Relaxed structures: Ga3PAs2

The amount of Se in Ga3PAs2 was varied, by putting it in place of one As atom (site 3 of 4) in cells of 36 and 12 atoms. In each cell the atoms and the lattice relaxed.

Se substituting for As (site 3 of 4) in Ga3PAs2 (P3m1), 8.33% Se, relaxed in LDA (VASP):
{"group": "P31m", "cell": {"a": 6.832, "c": 19.13}, "sites": [["As", "1a", 0, 0, 0.2971], ["As", "2b", "1/3", "2/3", 0.2972], ["As", "2b", "1/3", "2/3", 0.7854], ["As", "3c", 0, 0.3335, 0.1272], ["As", "3c", 0, 0.6678, 0.9576], ["Ga", "1a", 0, 0, 0.1704], ["Ga", "1a", 0, 0, 0.6539], ["Ga", "2b", "1/3", "2/3", 0.1705], ["Ga", "2b", "1/3", "2/3", 0.6578], ["Ga", "3c", 0, 0.3327, 0.4985], ["Ga", "3c", 0, 0.3345, 0.0005], ["Ga", "3c", 0, 0.6553, 0.8316], ["Ga", "3c", 0, 0.6668, 0.3402], ["P", "3c", 0, 0.3341, 0.6219], ["P", "3c", 0, 0.667, 0.4624], ["Se", "1a", 0, 0, 0.7871]]}

Se substituting for As (site 3 of 4) in Ga3PAs2 (P3m1), 25% Se, relaxed in LDA (VASP):
12
Lattice="3.9705 0 0 -1.9853 3.4386 0 0 0 19.1065" pbc="T T T"
Ga 0 0 0.026
As 0 0 2.454
Ga 0 2.292 3.275
As 0 2.292 5.703
Ga 1.985 1.146 6.513
P 1.985 1.146 8.858
Ga 0 0 9.528
P 0 0 11.897
Ga 0 2.292 12.442
Se 0 2.292 14.977
Ga 1.985 1.146 15.883
As 1.985 1.146 18.306
